Relaxed structures: ZrGe3O8

Biaxial strain was applied to ZrGe3O8 in the (001) plane. Positive strain is tensile. Indices refer to the conventional cell of the ordered crystal (C222). The atoms and the rest of the lattice relaxed, so that the only stress is the imposed one.

ZrGe3O8 (C222), -0.5% biaxial strain in the (001) plane, relaxed in PBE (VASP):
{"group": "C222", "cell": {"a": 5.37, "b": 9.659, "c": 5.442}, "sites": [["Ge", "2a", 0, 0, 0], ["Ge", "4k", 0.25, 0.25, 0.7583], ["O", "4g", 0, 0.2069, 0], ["O", "4h", 0, 0.2834, 0.5], ["O", "8l", 0.2417, 0.0519, 0.7636], ["Zr", "2c", 0, 0.5, 0.5]]}

ZrGe3O8 (C222), +0.5% biaxial strain in the (001) plane, relaxed in PBE (VASP):
{"group": "C222", "cell": {"a": 5.424, "b": 9.756, "c": 5.386}, "sites": [["Ge", "2a", 0, 0, 0], ["Ge", "4k", 0.25, 0.25, 0.7584], ["O", "4g", 0, 0.2064, 0], ["O", "4h", 0, 0.285, 0.5], ["O", "8l", 0.2411, 0.0529, 0.7631], ["Zr", "2c", 0, 0.5, 0.5]]}

ZrGe3O8 (C222), +1% biaxial strain in the (001) plane, relaxed in PBE (VASP):
{"group": "C222", "cell": {"a": 5.451, "b": 9.804, "c": 5.359}, "sites": [["Ge", "2a", 0, 0, 0], ["Ge", "4k", 0.25, 0.25, 0.7584], ["O", "4g", 0, 0.2062, 0], ["O", "4h", 0, 0.2858, 0.5], ["O", "8l", 0.2409, 0.0533, 0.7629], ["Zr", "2c", 0, 0.5, 0.5]]}

ZrGe3O8 (C222), +1% biaxial strain in the (001) plane, other dimensions held, relaxed in PBE (VASP):
{"group": "C222", "cell": {"a": 5.451, "b": 9.804, "c": 5.414}, "sites": [["Ge", "2a", 0, 0, 0], ["Ge", "4k", 0.25, 0.25, 0.7585], ["O", "4g", 0, 0.2058, 0], ["O", "4h", 0, 0.2859, 0.5], ["O", "8l", 0.2414, 0.0533, 0.763], ["Zr", "2c", 0, 0.5, 0.5]]}
